Relaxed structures: GaAl2BN4

Hydrostatic pressure was applied to GaAl2BN4. The atoms and the lattice relaxed at each pressure.

GaAl2BN4 (I-4), relaxed in LDA (GPAW):
{"group": "I-4", "cell": {"a": 4.217, "c": 8.35}, "sites": [["Al", "2a", 0, 0, 0], ["Al", "2c", 0, 0.5, 0.25], ["B", "2b", 0, 0, 0.5], ["Ga", "2d", 0, 0.5, 0.75], ["N", "8g", 0.2118, 0.7714, 0.3898]]}

GaAl2BN4 (I-4), relaxed in TM (VASP):
{"group": "I-4", "cell": {"a": 4.23, "c": 8.381}, "sites": [["Al", "2a", 0, 0, 0], ["Al", "2c", 0, 0.5, 0.25], ["B", "2b", 0, 0, 0.5], ["Ga", "2d", 0, 0.5, 0.75], ["N", "8g", 0.2139, 0.7717, 0.3888]]}

GaAl2BN4 (I-4), at 3 GPa, relaxed in r2SCAN (VASP):
{"group": "I-4", "cell": {"a": 4.213, "c": 8.349}, "sites": [["Al", "2a", 0, 0, 0], ["Al", "2c", 0, 0.5, 0.25], ["B", "2b", 0, 0, 0.5], ["Ga", "2d", 0, 0.5, 0.75], ["N", "8g", 0.2154, 0.771, 0.3884]]}

GaAl2BN4 (I-4), at 3 GPa, relaxed in PBEsol (Quantum ESPRESSO):
{"group": "I-4", "cell": {"a": 4.216, "c": 8.34}, "sites": [["Al", "2a", 0, 0, 0], ["Al", "2c", 0, 0.5, 0.25], ["B", "2b", 0, 0, 0.5], ["Ga", "2d", 0, 0.5, 0.75], ["N", "8g", 0.2143, 0.7734, 0.3888]]}

GaAl2BN4 (I-4), at 3 GPa, relaxed in LDA (GPAW):
{"group": "I-4", "cell": {"a": 4.201, "c": 8.317}, "sites": [["Al", "2a", 0, 0, 0], ["Al", "2c", 0, 0.5, 0.25], ["B", "2b", 0, 0, 0.5], ["Ga", "2d", 0, 0.5, 0.75], ["N", "8g", 0.2117, 0.7713, 0.3899]]}

GaAl2BN4 (I-4), at 3 GPa, relaxed in TM (VASP):
{"group": "I-4", "cell": {"a": 4.212, "c": 8.342}, "sites": [["Al", "2a", 0, 0, 0], ["Al", "2c", 0, 0.5, 0.25], ["B", "2b", 0, 0, 0.5], ["Ga", "2d", 0, 0.5, 0.75], ["N", "8g", 0.2139, 0.7717, 0.3889]]}

GaAl2BN4 (I-4), at 6 GPa, relaxed in r2SCAN (VASP):
{"group": "I-4", "cell": {"a": 4.197, "c": 8.317}, "sites": [["Al", "2a", 0, 0, 0], ["Al", "2c", 0, 0.5, 0.25], ["B", "2b", 0, 0, 0.5], ["Ga", "2d", 0, 0.5, 0.75], ["N", "8g", 0.2153, 0.771, 0.3884]]}

GaAl2BN4 (I-4), at 6 GPa, relaxed in PBEsol (Quantum ESPRESSO):
{"group": "I-4", "cell": {"a": 4.2, "c": 8.305}, "sites": [["Al", "2a", 0, 0, 0], ["Al", "2c", 0, 0.5, 0.25], ["B", "2b", 0, 0, 0.5], ["Ga", "2d", 0, 0.5, 0.75], ["N", "8g", 0.2143, 0.7733, 0.3888]]}

GaAl2BN4 (I-4), at 6 GPa, relaxed in LDA (GPAW):
{"group": "I-4", "cell": {"a": 4.186, "c": 8.285}, "sites": [["Al", "2a", 0, 0, 0], ["Al", "2c", 0, 0.5, 0.25], ["B", "2b", 0, 0, 0.5], ["Ga", "2d", 0, 0.5, 0.75], ["N", "8g", 0.2116, 0.7712, 0.39]]}

GaAl2BN4 (I-4), at 6 GPa, relaxed in TM (VASP):
{"group": "I-4", "cell": {"a": 4.194, "c": 8.313}, "sites": [["Al", "2a", 0, 0, 0], ["Al", "2c", 0, 0.5, 0.25], ["B", "2b", 0, 0, 0.5], ["Ga", "2d", 0, 0.5, 0.75], ["N", "8g", 0.2139, 0.7717, 0.3889]]}

GaAl2BN4 (I-4), at 9 GPa, relaxed in r2SCAN (VASP):
{"group": "I-4", "cell": {"a": 4.181, "c": 8.285}, "sites": [["Al", "2a", 0, 0, 0], ["Al", "2c", 0, 0.5, 0.25], ["B", "2b", 0, 0, 0.5], ["Ga", "2d", 0, 0.5, 0.75], ["N", "8g", 0.2153, 0.771, 0.3884]]}

GaAl2BN4 (I-4), at 9 GPa, relaxed in PBEsol (Quantum ESPRESSO):
{"group": "I-4", "cell": {"a": 4.184, "c": 8.272}, "sites": [["Al", "2a", 0, 0, 0], ["Al", "2c", 0, 0.5, 0.25], ["B", "2b", 0, 0, 0.5], ["Ga", "2d", 0, 0.5, 0.75], ["N", "8g", 0.2143, 0.7733, 0.3889]]}

GaAl2BN4 (I-4), at 9 GPa, relaxed in LDA (GPAW):
{"group": "I-4", "cell": {"a": 4.171, "c": 8.254}, "sites": [["Al", "2a", 0, 0, 0], ["Al", "2c", 0, 0.5, 0.25], ["B", "2b", 0, 0, 0.5], ["Ga", "2d", 0, 0.5, 0.75], ["N", "8g", 0.2115, 0.7711, 0.39]]}

GaAl2BN4 (I-4), at 9 GPa, relaxed in TM (VASP):
{"group": "I-4", "cell": {"a": 4.178, "c": 8.284}, "sites": [["Al", "2a", 0, 0, 0], ["Al", "2c", 0, 0.5, 0.25], ["B", "2b", 0, 0, 0.5], ["Ga", "2d", 0, 0.5, 0.75], ["N", "8g", 0.2138, 0.7717, 0.389]]}
